Relaxed structures: In2Ga4AsSb5

The amount of Sn in In2Ga4AsSb5 was varied, by putting it in place of one Sb atom (site 4 of 5) in cells of 24 and 12 atoms. In each cell the atoms and the lattice relaxed.

Sn substituting for Sb (site 4 of 5) in In2Ga4AsSb5 (Pm), 10% Sn, relaxed in r2SCAN:
24
Lattice="7.5464 4.3566 -0.0021 -7.5464 4.3566 0.0021 -0.0031 4.3566 10.8773" pbc="T T T"
Sb -1.232 2.202 0.994
Sb -1.232 6.511 0.994
Sb -5.048 4.357 1.075
Sn 2.475 4.357 1.132
Ga -1.248 6.537 3.645
Ga 6.298 6.532 3.643
Ga 2.496 4.357 3.735
Ga 2.498 8.713 3.74
Sb -2.493 4.357 4.548
Sb -2.499 8.713 4.545
Sb -6.318 6.538 4.613
Sb 1.229 6.532 4.61
Ga -2.413 4.357 7.228
Ga -2.403 8.713 7.206
Ga 1.155 6.54 7.265
Ga 1.155 10.886 7.265
As -0.003 4.357 8.037
Sb -3.768 6.545 8.035
Sb 3.779 6.525 8.033
As -0.011 8.713 8.022
In -0.007 4.357 10.71
In 0.056 8.713 10.664
In 3.746 6.576 10.833
In 3.746 10.85 10.833

Sn substituting for Sb (site 4 of 5) in In2Ga4AsSb5 (Pm), 10% Sn, relaxed in PBEsol:
24
Lattice="7.5133 4.3376 -0.0033 -7.5133 4.3376 0.0033 -0.0049 4.3376 10.8347" pbc="T T T"
Sb -1.226 2.194 0.988
Sb -1.226 6.482 0.988
Sb -5.023 4.338 1.07
Sn 2.46 4.338 1.137
Ga -1.243 6.508 3.629
Ga 6.27 6.505 3.625
Ga 2.484 4.338 3.733
Ga 2.486 8.675 3.725
Sb -2.483 4.338 4.532
Sb -2.487 8.675 4.528
Sb -6.292 6.508 4.601
Sb 1.222 6.505 4.597
Ga -2.402 4.338 7.203
Ga 1.146 6.511 7.246
Ga -2.392 8.675 7.182
Ga 1.146 10.839 7.246
As -0.002 4.338 8.003
Sb -3.754 6.517 7.996
Sb 3.759 6.496 7.993
As -0.009 8.675 7.987
In 0.054 8.675 10.614
In -0.007 4.338 10.664
In 3.726 6.552 10.781
In 3.726 10.799 10.781

Sn substituting for Sb (site 4 of 5) in In2Ga4AsSb5 (Pm), 20% Sn, relaxed in r2SCAN:
12
Lattice="0 4.3242 0 7.5424 0 -0.0077 0.011 0 -10.9386" pbc="T T T"
Sb 6.324 2.162 -9.934
Sn 2.492 0 -9.796
Ga 6.302 2.162 -7.275
Ga 2.497 0 -7.174
Sb 5.047 0 -6.369
Sb 1.229 2.162 -6.286
Ga 5.148 0 -3.704
Ga 1.152 2.162 -3.63
As 7.531 0 -2.867
Sb 3.782 2.162 -2.882
In 0.049 0 -0.201
In 3.762 2.162 -0.09

Sn substituting for Sb (site 4 of 5) in In2Ga4AsSb5 (Pm), 20% Sn, relaxed in PBEsol:
12
Lattice="0 4.3104 0 7.4934 0 -0.006 0.0084 0 -10.9043" pbc="T T T"
Sb 6.276 2.155 -9.908
Sn 2.479 0 -9.756
Ga 6.258 2.155 -7.259
Ga 2.479 0 -7.142
Sb 5.017 0 -6.347
Sb 1.218 2.155 -6.263
Ga 5.118 0 -3.689
Ga 1.143 2.155 -3.615
As 7.489 0 -2.853
Sb 3.757 2.155 -2.879
In 0.051 0 -0.202
In 3.721 2.155 -0.098
